Relaxed structures: CoZnAsBr

Biaxial strain was applied to CoZnAsBr in the (0001) plane. Positive strain is tensile. Indices refer to the conventional cell of the ordered crystal (R3m). The atoms and the rest of the lattice relaxed, so that the only stress is the imposed one.

CoZnAsBr (R3m), -2.4% biaxial strain in the (0001) plane, relaxed in PBEsol (VASP):
{"group": "R3m", "cell": {"a": 3.414, "c": 22.399}, "sites": [["As", "3a", 0, 0, 0.8768], ["Br", "3a", 0, 0, 0.3918], ["Co", "3a", 0, 0, 0.4974], ["Zn", "3a", 0, 0, 0.9841]]}

CoZnAsBr (R3m), -1.2% biaxial strain in the (0001) plane, relaxed in PBEsol (VASP):
{"group": "R3m", "cell": {"a": 3.456, "c": 22.261}, "sites": [["As", "3a", 0, 0, 0.8764], ["Br", "3a", 0, 0, 0.3915], ["Co", "3a", 0, 0, 0.4979], ["Zn", "3a", 0, 0, 0.9842]]}

CoZnAsBr (R3m), +1.2% biaxial strain in the (0001) plane, relaxed in PBEsol (VASP):
{"group": "R3m", "cell": {"a": 3.54, "c": 21.936}, "sites": [["As", "3a", 0, 0, 0.8754], ["Br", "3a", 0, 0, 0.3909], ["Co", "3a", 0, 0, 0.4993], ["Zn", "3a", 0, 0, 0.9844]]}

CoZnAsBr (R3m), +2.4% biaxial strain in the (0001) plane, relaxed in PBEsol (VASP):
{"group": "R3m", "cell": {"a": 3.582, "c": 21.759}, "sites": [["As", "3a", 0, 0, 0.1251], ["Br", "3a", 0, 0, 0.6095], ["Co", "3a", 0, 0, 0.5], ["Zn", "3a", 0, 0, 0.0154]]}

CoZnAsBr (R3m), +2.4% biaxial strain in the (0001) plane, other dimensions held, relaxed in PBEsol (VASP):
{"group": "R3m", "cell": {"a": 3.582, "c": 22.107}, "sites": [["As", "3a", 0, 0, 0.125], ["Br", "3a", 0, 0, 0.6091], ["Co", "3a", 0, 0, 0.5001], ["Zn", "3a", 0, 0, 0.0158]]}
